Relaxed structures: Ga4B3As7

In Ga4B3As7, every As atom was replaced by P or Sb. Each began in the structure of Ga4B3As7, and the atoms and the lattice relaxed within its symmetry.

Ga4B3As7 (R3m), relaxed in r2SCAN+D3(BJ)-ATM:
{"group": "R3m", "cell": {"a": 3.732, "c": 64.833}, "sites": [["As", "3a", 0, 0, 0.1104], ["As", "3a", 0, 0, 0.246], ["As", "3a", 0, 0, 0.3917], ["As", "3a", 0, 0, 0.5376], ["As", "3a", 0, 0, 0.6832], ["As", "3a", 0, 0, 0.8188], ["As", "3a", 0, 0, 0.9648], ["B", "3a", 0, 0, 0.1422], ["B", "3a", 0, 0, 0.5694], ["B", "3a", 0, 0, 0.715], ["Ga", "3a", 0, 0, 0.002], ["Ga", "3a", 0, 0, 0.2835], ["Ga", "3a", 0, 0, 0.4291], ["Ga", "3a", 0, 0, 0.8563]]}

Ga4B3P7 (R3m), relaxed in PBEsol:
{"group": "R3m", "cell": {"a": 3.562, "c": 62.25}, "sites": [["B", "3a", 0, 0, 0.2847], ["B", "3a", 0, 0, 0.4307], ["B", "3a", 0, 0, 0.8577], ["Ga", "3a", 0, 0, 0.144], ["Ga", "3a", 0, 0, 0.571], ["Ga", "3a", 0, 0, 0.7169], ["Ga", "3a", 0, 0, 0.9979], ["P", "3a", 0, 0, 0.0351], ["P", "3a", 0, 0, 0.1815], ["P", "3a", 0, 0, 0.3162], ["P", "3a", 0, 0, 0.4622], ["P", "3a", 0, 0, 0.6085], ["P", "3a", 0, 0, 0.7545], ["P", "3a", 0, 0, 0.8892]]}

Ga4B3P7 (R3m), relaxed in r2SCAN+D3(BJ)-ATM:
{"group": "R3m", "cell": {"a": 3.569, "c": 62.182}, "sites": [["B", "3a", 0, 0, 0.1422], ["B", "3a", 0, 0, 0.5693], ["B", "3a", 0, 0, 0.7151], ["Ga", "3a", 0, 0, 0.0021], ["Ga", "3a", 0, 0, 0.2833], ["Ga", "3a", 0, 0, 0.4291], ["Ga", "3a", 0, 0, 0.8561], ["P", "3a", 0, 0, 0.1107], ["P", "3a", 0, 0, 0.2457], ["P", "3a", 0, 0, 0.3916], ["P", "3a", 0, 0, 0.5377], ["P", "3a", 0, 0, 0.6836], ["P", "3a", 0, 0, 0.8186], ["P", "3a", 0, 0, 0.9649]]}

Ga4B3Sb7 (R3m), relaxed in r2SCAN:
{"group": "R3m", "cell": {"a": 4.068, "c": 70.687}, "sites": [["B", "3a", 0, 0, 0.1425], ["B", "3a", 0, 0, 0.5697], ["B", "3a", 0, 0, 0.7153], ["Ga", "3a", 0, 0, 0.0018], ["Ga", "3a", 0, 0, 0.2835], ["Ga", "3a", 0, 0, 0.429], ["Ga", "3a", 0, 0, 0.8562], ["Sb", "3a", 0, 0, 0.1101], ["Sb", "3a", 0, 0, 0.2462], ["Sb", "3a", 0, 0, 0.3917], ["Sb", "3a", 0, 0, 0.5374], ["Sb", "3a", 0, 0, 0.6829], ["Sb", "3a", 0, 0, 0.819], ["Sb", "3a", 0, 0, 0.9647]]}

Ga4B3Sb7 (R3m), relaxed in PBEsol:
{"group": "R3m", "cell": {"a": 4.042, "c": 70.461}, "sites": [["B", "3a", 0, 0, 0.2846], ["B", "3a", 0, 0, 0.4303], ["B", "3a", 0, 0, 0.8574], ["Ga", "3a", 0, 0, 0.1439], ["Ga", "3a", 0, 0, 0.5711], ["Ga", "3a", 0, 0, 0.7167], ["Ga", "3a", 0, 0, 0.9982], ["Sb", "3a", 0, 0, 0.0352], ["Sb", "3a", 0, 0, 0.1812], ["Sb", "3a", 0, 0, 0.3168], ["Sb", "3a", 0, 0, 0.4625], ["Sb", "3a", 0, 0, 0.6083], ["Sb", "3a", 0, 0, 0.754], ["Sb", "3a", 0, 0, 0.8897]]}

Ga4B3Sb7 (R3m), relaxed in r2SCAN+D3(BJ)-ATM:
{"group": "R3m", "cell": {"a": 4.05, "c": 70.425}, "sites": [["B", "3a", 0, 0, 0.2847], ["B", "3a", 0, 0, 0.4303], ["B", "3a", 0, 0, 0.8575], ["Ga", "3a", 0, 0, 0.1438], ["Ga", "3a", 0, 0, 0.571], ["Ga", "3a", 0, 0, 0.7165], ["Ga", "3a", 0, 0, 0.9982], ["Sb", "3a", 0, 0, 0.0353], ["Sb", "3a", 0, 0, 0.181], ["Sb", "3a", 0, 0, 0.3171], ["Sb", "3a", 0, 0, 0.4626], ["Sb", "3a", 0, 0, 0.6082], ["Sb", "3a", 0, 0, 0.7538], ["Sb", "3a", 0, 0, 0.8899]]}

Ga4B3P7 (R3m), held on the lattice of Ga4B3As7, relaxed in r2SCAN:
{"group": "R3m", "cell": {"a": 3.745, "c": 65.032}, "sites": [["B", "3a", 0, 0, 0.1416], ["B", "3a", 0, 0, 0.5687], ["B", "3a", 0, 0, 0.7146], ["Ga", "3a", 0, 0, 0.0025], ["Ga", "3a", 0, 0, 0.2838], ["Ga", "3a", 0, 0, 0.4296], ["Ga", "3a", 0, 0, 0.8566], ["P", "3a", 0, 0, 0.1106], ["P", "3a", 0, 0, 0.2457], ["P", "3a", 0, 0, 0.3916], ["P", "3a", 0, 0, 0.5376], ["P", "3a", 0, 0, 0.6835], ["P", "3a", 0, 0, 0.8187], ["P", "3a", 0, 0, 0.9648]]}

Ga4B3P7 (R3m), held on the lattice of Ga4B3As7, relaxed in PBEsol:
{"group": "R3m", "cell": {"a": 3.728, "c": 64.961}, "sites": [["B", "3a", 0, 0, 0.2853], ["B", "3a", 0, 0, 0.4313], ["B", "3a", 0, 0, 0.8583], ["Ga", "3a", 0, 0, 0.1435], ["Ga", "3a", 0, 0, 0.5705], ["Ga", "3a", 0, 0, 0.7164], ["Ga", "3a", 0, 0, 0.9975], ["P", "3a", 0, 0, 0.0352], ["P", "3a", 0, 0, 0.1815], ["P", "3a", 0, 0, 0.3163], ["P", "3a", 0, 0, 0.4623], ["P", "3a", 0, 0, 0.6085], ["P", "3a", 0, 0, 0.7545], ["P", "3a", 0, 0, 0.8893]]}

Ga4B3P7 (R3m), held on the lattice of Ga4B3As7, relaxed in r2SCAN+D3(BJ)-ATM:
{"group": "R3m", "cell": {"a": 3.732, "c": 64.835}, "sites": [["B", "3a", 0, 0, 0.1417], ["B", "3a", 0, 0, 0.5688], ["B", "3a", 0, 0, 0.7146], ["Ga", "3a", 0, 0, 0.0025], ["Ga", "3a", 0, 0, 0.2837], ["Ga", "3a", 0, 0, 0.4295], ["Ga", "3a", 0, 0, 0.8566], ["P", "3a", 0, 0, 0.1106], ["P", "3a", 0, 0, 0.2458], ["P", "3a", 0, 0, 0.3916], ["P", "3a", 0, 0, 0.5376], ["P", "3a", 0, 0, 0.6835], ["P", "3a", 0, 0, 0.8187], ["P", "3a", 0, 0, 0.9648]]}
